Relaxed structures: TaNbC2

A uniaxial stress strained TaNbC2 along [0001]. Positive strain is tensile. The atoms and the rest of the lattice relaxed, so that the only stress is the imposed one.

TaNbC2 (P-6), +0.75% uniaxial strain along [0001], relaxed in PBE (GPAW):
{"group": "P-6", "cell": {"a": 5.283, "c": 6.067}, "sites": [["C", "3j", 0.0731, 0.3332, 0], ["C", "3k", 0.0746, 0.3332, 0.5], ["Nb", "1f", "2/3", "1/3", 0.5], ["Nb", "2g", 0, 0, 0.2501], ["Ta", "1e", "2/3", "1/3", 0], ["Ta", "2h", "1/3", "2/3", 0.2501]]}

TaNbC2 (P-6), +1.5% uniaxial strain along [0001], relaxed in PBE (GPAW):
{"group": "P-6", "cell": {"a": 5.268, "c": 6.112}, "sites": [["C", "3j", 0.0747, 0.3332, 0], ["C", "3k", 0.0762, 0.3332, 0.5], ["Nb", "1f", "2/3", "1/3", 0.5], ["Nb", "2g", 0, 0, 0.2501], ["Ta", "1e", "2/3", "1/3", 0], ["Ta", "2h", "1/3", "2/3", 0.2501]]}

TaNbC2 (P-6), +2.25% uniaxial strain along [0001], relaxed in PBE (GPAW):
{"group": "P-6", "cell": {"a": 5.254, "c": 6.157}, "sites": [["C", "3j", 0.0761, 0.3333, 0], ["C", "3k", 0.0776, 0.3332, 0.5], ["Nb", "1f", "2/3", "1/3", 0.5], ["Nb", "2g", 0, 0, 0.2501], ["Ta", "1e", "2/3", "1/3", 0], ["Ta", "2h", "1/3", "2/3", 0.25]]}

TaNbC2 (P-6), +2.25% uniaxial strain along [0001], other dimensions held, relaxed in PBE (GPAW):
{"group": "P-6", "cell": {"a": 5.299, "c": 6.157}, "sites": [["C", "3j", 0.0738, 0.3334, 0], ["C", "3k", 0.0756, 0.3334, 0.5], ["Nb", "1f", "2/3", "1/3", 0.5], ["Nb", "2g", 0, 0, 0.2501], ["Ta", "1e", "2/3", "1/3", 0], ["Ta", "2h", "1/3", "2/3", 0.2501]]}
